Relaxed structures: Cu2HgSnTe4

In Cu2HgSnTe4, one Cu atom in 8 was replaced by V, Ru or W. All runs used one cell of 32 atoms, in which the atoms and the lattice relaxed.

Cu2HgSnTe4 (I-42m), relaxed in r2SCAN+D3(BJ)-ATM:
{"group": "I-42m", "cell": {"a": 6.232, "c": 12.297}, "sites": [["Cu", "4d", 0, 0.5, 0.25], ["Hg", "2a", 0, 0, 0], ["Sn", "2b", 0, 0, 0.5], ["Te", "8i", 0.2474, 0.2474, 0.3576]]}

Cu2HgSnTe4 (I-42m), relaxed in B3LYP:
{"group": "I-42m", "cell": {"a": 6.407, "c": 12.591}, "sites": [["Cu", "4d", 0, 0.5, 0.25], ["Hg", "2a", 0, 0, 0], ["Sn", "2b", 0, 0, 0.5], ["Te", "8i", 0.2441, 0.2441, 0.3611]]}

V substituting for Cu in Cu2HgSnTe4 (I-42m), 1 in 8, spin-polarized, relaxed in r2SCAN:
{"group": "I-4", "cell": {"a": 8.926, "c": 24.762}, "sites": [["Cu", "2a", 0, 0, 0], ["Cu", "2c", 0, 0.5, 0.25], ["Cu", "2d", 0, 0.5, 0.75], ["Cu", "4e", 0, 0, 0.2507], ["Cu", "4f", 0, 0.5, 0.5029], ["Hg", "8g", 0.2403, 0.7499, 0.8723], ["Sn", "8g", 0.2484, 0.7511, 0.1254], ["Te", "8g", 0.0023, 0.7505, 0.1975], ["Te", "8g", 0.0023, 0.2486, 0.9464], ["Te", "8g", 0.0032, 0.7409, 0.4448], ["Te", "8g", 0.0036, 0.7497, 0.6965], ["V", "2b", 0, 0, 0.5]]}

V substituting for Cu in Cu2HgSnTe4 (I-42m), 1 in 8, spin-polarized, relaxed in PBEsol (doubtful):
{"group": "I-4", "cell": {"a": 8.826, "c": 24.611}, "sites": [["Cu", "2a", 0, 0, 0], ["Cu", "2c", 0, 0.5, 0.25], ["Cu", "2d", 0, 0.5, 0.75], ["Cu", "4e", 0, 0, 0.2504], ["Cu", "4f", 0, 0.5, 0.503], ["Hg", "8g", 0.2388, 0.7487, 0.8719], ["Sn", "8g", 0.2483, 0.7491, 0.1249], ["Te", "8g", 0.0001, 0.7502, 0.1979], ["Te", "8g", 0.0004, 0.2485, 0.9471], ["Te", "8g", 0.0027, 0.7499, 0.6974], ["Te", "8g", 0.0088, 0.7441, 0.4466], ["V", "2b", 0, 0, 0.5]]}

V substituting for Cu in Cu2HgSnTe4 (I-42m), 1 in 8, spin-polarized, relaxed in r2SCAN+D3(BJ)-ATM:
{"group": "I-4", "cell": {"a": 8.884, "c": 24.623}, "sites": [["Cu", "2a", 0, 0, 0], ["Cu", "2c", 0, 0.5, 0.25], ["Cu", "2d", 0, 0.5, 0.75], ["Cu", "4e", 0, 0, 0.2508], ["Cu", "4f", 0, 0.5, 0.503], ["Hg", "8g", 0.2405, 0.7499, 0.8723], ["Sn", "8g", 0.2483, 0.7509, 0.1254], ["Te", "8g", 0.0021, 0.2485, 0.9464], ["Te", "8g", 0.0023, 0.7505, 0.1975], ["Te", "8g", 0.0037, 0.7497, 0.6965], ["Te", "8g", 0.0037, 0.7407, 0.4448], ["V", "2b", 0, 0, 0.5]]}

V substituting for Cu in Cu2HgSnTe4 (I-42m), 1 in 8, spin-polarized, relaxed in B3LYP:
{"group": "I-4", "cell": {"a": 9.128, "c": 25.332}, "sites": [["Cu", "2a", 0, 0, 0], ["Cu", "2c", 0, 0.5, 0.25], ["Cu", "2d", 0, 0.5, 0.75], ["Cu", "4e", 0, 0, 0.2502], ["Cu", "4f", 0, 0.5, 0.5032], ["Hg", "8g", 0.2396, 0.7487, 0.8723], ["Sn", "8g", 0.2485, 0.7514, 0.1254], ["Te", "8g", 0.0002, 0.743, 0.4436], ["Te", "8g", 0.0034, 0.75, 0.1956], ["Te", "8g", 0.004, 0.2488, 0.9449], ["Te", "8g", 0.0056, 0.7499, 0.695], ["V", "2b", 0, 0, 0.5]]}

Ru substituting for Cu in Cu2HgSnTe4 (I-42m), 1 in 8, relaxed in r2SCAN:
{"group": "I-4", "cell": {"a": 8.899, "c": 24.596}, "sites": [["Cu", "2a", 0, 0, 0], ["Cu", "2c", 0, 0.5, 0.25], ["Cu", "2d", 0, 0.5, 0.75], ["Cu", "4e", 0, 0, 0.2498], ["Cu", "4f", 0, 0.5, 0.5036], ["Hg", "8g", 0.2455, 0.7475, 0.8731], ["Ru", "2b", 0, 0, 0.5], ["Sn", "8g", 0.2443, 0.2518, 0.3766], ["Te", "8g", 0.002, 0.7489, 0.1964], ["Te", "8g", 0.0027, 0.2482, 0.9459], ["Te", "8g", 0.0059, 0.7506, 0.6962], ["Te", "8g", 0.0083, 0.7494, 0.4505]]}

Ru substituting for Cu in Cu2HgSnTe4 (I-42m), 1 in 8, relaxed in PBEsol:
{"group": "I-4", "cell": {"a": 8.813, "c": 24.427}, "sites": [["Cu", "2a", 0, 0, 0], ["Cu", "2c", 0, 0.5, 0.25], ["Cu", "2d", 0, 0.5, 0.75], ["Cu", "4e", 0, 0, 0.2502], ["Cu", "4f", 0, 0.5, 0.503], ["Hg", "8g", 0.2439, 0.7481, 0.873], ["Ru", "2b", 0, 0, 0.5], ["Sn", "8g", 0.2435, 0.2522, 0.3765], ["Te", "8g", 0.0004, 0.7494, 0.1973], ["Te", "8g", 0.0016, 0.2485, 0.9467], ["Te", "8g", 0.0043, 0.7503, 0.6968], ["Te", "8g", 0.0114, 0.7496, 0.4505]]}

Ru substituting for Cu in Cu2HgSnTe4 (I-42m), 1 in 8, relaxed in r2SCAN+D3(BJ)-ATM:
{"group": "I-4", "cell": {"a": 8.856, "c": 24.469}, "sites": [["Cu", "2a", 0, 0, 0], ["Cu", "2c", 0, 0.5, 0.25], ["Cu", "2d", 0, 0.5, 0.75], ["Cu", "4e", 0, 0, 0.2497], ["Cu", "4f", 0, 0.5, 0.5036], ["Hg", "8g", 0.2461, 0.7475, 0.8731], ["Ru", "2b", 0, 0, 0.5], ["Sn", "8g", 0.2441, 0.2517, 0.3766], ["Te", "8g", 0.0021, 0.7489, 0.1964], ["Te", "8g", 0.0024, 0.2481, 0.9458], ["Te", "8g", 0.0058, 0.7507, 0.6963], ["Te", "8g", 0.0086, 0.7488, 0.4504]]}

W substituting for Cu in Cu2HgSnTe4 (I-42m), 1 in 8, relaxed in r2SCAN:
{"group": "I-4", "cell": {"a": 8.877, "c": 25.128}, "sites": [["Cu", "2a", 0, 0, 0], ["Cu", "2c", 0, 0.5, 0.25], ["Cu", "2d", 0, 0.5, 0.75], ["Cu", "4e", 0, 0, 0.2511], ["Cu", "4f", 0, 0.5, 0.5042], ["Hg", "8g", 0.2287, 0.7467, 0.8706], ["Sn", "8g", 0.2455, 0.2537, 0.3741], ["Te", "8g", 0.0015, 0.2491, 0.1978], ["Te", "8g", 0.005, 0.7493, 0.697], ["Te", "8g", 0.0057, 0.248, 0.9463], ["Te", "8g", 0.0129, 0.749, 0.447], ["W", "2b", 0, 0, 0.5]]}

W substituting for Cu in Cu2HgSnTe4 (I-42m), 1 in 8, relaxed in PBEsol:
{"group": "I-4", "cell": {"a": 8.797, "c": 24.893}, "sites": [["Cu", "2a", 0, 0, 0], ["Cu", "2c", 0, 0.5, 0.25], ["Cu", "2d", 0, 0.5, 0.75], ["Cu", "4e", 0, 0, 0.2515], ["Cu", "4f", 0, 0.5, 0.5036], ["Hg", "8g", 0.2286, 0.7472, 0.8708], ["Sn", "8g", 0.2454, 0.2543, 0.3743], ["Te", "8g", 0.0031, 0.2487, 0.1987], ["Te", "8g", 0.0037, 0.749, 0.6974], ["Te", "8g", 0.0043, 0.2482, 0.9472], ["Te", "8g", 0.016, 0.7484, 0.4472], ["W", "2b", 0, 0, 0.5]]}

W substituting for Cu in Cu2HgSnTe4 (I-42m), 1 in 8, relaxed in r2SCAN+D3(BJ)-ATM:
{"group": "I-4", "cell": {"a": 8.831, "c": 25.005}, "sites": [["Cu", "2a", 0, 0, 0], ["Cu", "2c", 0, 0.5, 0.25], ["Cu", "2d", 0, 0.5, 0.75], ["Cu", "4e", 0, 0, 0.2512], ["Cu", "4f", 0, 0.5, 0.5039], ["Hg", "8g", 0.2296, 0.7468, 0.8708], ["Sn", "8g", 0.2455, 0.2541, 0.3742], ["Te", "8g", 0.0015, 0.249, 0.1979], ["Te", "8g", 0.0051, 0.7492, 0.6969], ["Te", "8g", 0.0057, 0.248, 0.9464], ["Te", "8g", 0.0132, 0.7482, 0.4469], ["W", "2b", 0, 0, 0.5]]}
